Relaxed structures: InGa3P3As

In InGa3P3As, every In atom was replaced by Al or Sb. Each began in the structure of InGa3P3As, and the atoms and the lattice relaxed within its symmetry.

InGa3P3As (Cm), relaxed in PBE (VASP):
{"group": "Cm", "cell": {"a": 13.279, "b": 4.009, "c": 6.973, "beta": 99.89}, "sites": [["As", "2a", 0.0525, 0, 0.6843], ["Ga", "2a", 0.0013, 0, 0.0129], ["Ga", "2a", 0.2492, 0.5, 0.2496], ["Ga", "2a", 0.4952, 0, 0.4857], ["In", "2a", 0.2546, 0, 0.7506], ["P", "2a", 0.0652, 0.5, 0.1885], ["P", "2a", 0.3126, 0, 0.4198], ["P", "2a", 0.3196, 0.5, 0.9587]]}

AlGa3P3As (Cm), relaxed in PBE (VASP):
{"group": "Cm", "cell": {"a": 13.046, "b": 3.933, "c": 6.814, "beta": 100.01}, "sites": [["Al", "2a", 0.2557, 0, 0.7519], ["As", "2a", 0.0636, 0, 0.6879], ["Ga", "2a", 0.2485, 0.5, 0.25], ["Ga", "2a", 0.497, 0, 0.4913], ["Ga", "2a", 0.4988, 0.5, 0.0068], ["P", "2a", 0.0621, 0.5, 0.187], ["P", "2a", 0.3113, 0, 0.4353], ["P", "2a", 0.313, 0.5, 0.9398]]}
